Relaxed structures: ZrO2

Biaxial strain was applied to ZrO2 in the (001) plane. Positive strain is tensile. The atoms and the rest of the lattice relaxed, so that the only stress is the imposed one.

ZrO2 (P42/nmc), -3% biaxial strain in the (001) plane, relaxed in PBE (VASP):
{"group": "P4_2/nmc", "origin": 2, "cell": {"a": 3.514, "c": 5.363}, "sites": [["O", "4d", 0.25, 0.25, 0.0533], ["Zr", "2b", 0.25, 0.75, 0.75]]}

ZrO2 (P42/nmc), -1.5% biaxial strain in the (001) plane, relaxed in PBE (VASP):
{"group": "P4_2/nmc", "origin": 2, "cell": {"a": 3.568, "c": 5.317}, "sites": [["O", "4d", 0.25, 0.25, 0.0545], ["Zr", "2b", 0.25, 0.75, 0.75]]}

ZrO2 (P42/nmc), +1.5% biaxial strain in the (001) plane, relaxed in PBE (VASP):
{"group": "P4_2/nmc", "origin": 2, "cell": {"a": 3.677, "c": 5.25}, "sites": [["O", "4d", 0.25, 0.25, 0.0591], ["Zr", "2b", 0.25, 0.75, 0.75]]}

ZrO2 (P42/nmc), +3% biaxial strain in the (001) plane, relaxed in PBE (VASP):
{"group": "P4_2/nmc", "origin": 2, "cell": {"a": 3.731, "c": 5.226}, "sites": [["O", "4d", 0.25, 0.25, 0.0621], ["Zr", "2b", 0.25, 0.75, 0.75]]}

ZrO2 (P42/nmc), +3% biaxial strain in the (001) plane, other dimensions held, relaxed in PBE (VASP):
{"group": "P4_2/nmc", "origin": 2, "cell": {"a": 3.731, "c": 5.28}, "sites": [["O", "4d", 0.25, 0.25, 0.0652], ["Zr", "2b", 0.25, 0.75, 0.75]]}
